Relaxed structures: BN

A uniaxial stress strained BN along [111]. Positive strain is tensile. The atoms and the rest of the lattice relaxed, so that the only stress is the imposed one.

BN (F-43m), -0.5% uniaxial strain along [111], relaxed in r2SCAN (VASP):
{"group": "R3m", "cell": {"a": 2.556, "c": 6.227}, "sites": [["B", "3a", 0, 0, 0], ["N", "3a", 0, 0, 0.75]]}

BN (F-43m), -0.5% uniaxial strain along [111], relaxed in PBEsol (VASP):
{"group": "R3m", "cell": {"a": 2.552, "c": 6.217}, "sites": [["B", "3a", 0, 0, 0.0001], ["N", "3a", 0, 0, 0.7499]]}

BN (F-43m), -0.5% uniaxial strain along [111], relaxed in LDA (GPAW):
{"group": "R3m", "cell": {"a": 2.532, "c": 6.168}, "sites": [["B", "3a", 0, 0, 0.0001], ["N", "3a", 0, 0, 0.7499]]}

BN (F-43m), -1% uniaxial strain along [111], relaxed in r2SCAN (VASP):
{"group": "R3m", "cell": {"a": 2.557, "c": 6.196}, "sites": [["B", "3a", 0, 0, 0.9999], ["N", "3a", 0, 0, 0.2501]]}

BN (F-43m), -1% uniaxial strain along [111], relaxed in PBEsol (VASP):
{"group": "R3m", "cell": {"a": 2.553, "c": 6.186}, "sites": [["B", "3a", 0, 0, 0.0001], ["N", "3a", 0, 0, 0.7499]]}

BN (F-43m), -1% uniaxial strain along [111], relaxed in LDA (GPAW):
{"group": "R3m", "cell": {"a": 2.533, "c": 6.137}, "sites": [["B", "3a", 0, 0, 0.9999], ["N", "3a", 0, 0, 0.2501]]}

BN (F-43m), -1.5% uniaxial strain along [111], relaxed in r2SCAN (VASP):
{"group": "R3m", "cell": {"a": 2.558, "c": 6.164}, "sites": [["B", "3a", 0, 0, 0.0001], ["N", "3a", 0, 0, 0.7499]]}

BN (F-43m), -1.5% uniaxial strain along [111], relaxed in LDA (GPAW):
{"group": "R3m", "cell": {"a": 2.534, "c": 6.106}, "sites": [["B", "3a", 0, 0, 0.9998], ["N", "3a", 0, 0, 0.2502]]}

BN (F-43m), -1.5% uniaxial strain along [111], other dimensions held, relaxed in r2SCAN (VASP):
{"group": "R3m", "cell": {"a": 2.555, "c": 6.164}, "sites": [["B", "3a", 0, 0, 0.0001], ["N", "3a", 0, 0, 0.7499]]}

BN (F-43m), -1.5% uniaxial strain along [111], other dimensions held, relaxed in PBEsol (VASP):
{"group": "R3m", "cell": {"a": 2.551, "c": 6.155}, "sites": [["B", "3a", 0, 0, 0.9998], ["N", "3a", 0, 0, 0.2502]]}

BN (F-43m), -1.5% uniaxial strain along [111], other dimensions held, relaxed in LDA (GPAW):
{"group": "R3m", "cell": {"a": 2.531, "c": 6.106}, "sites": [["B", "3a", 0, 0, 0.0002], ["N", "3a", 0, 0, 0.7498]]}
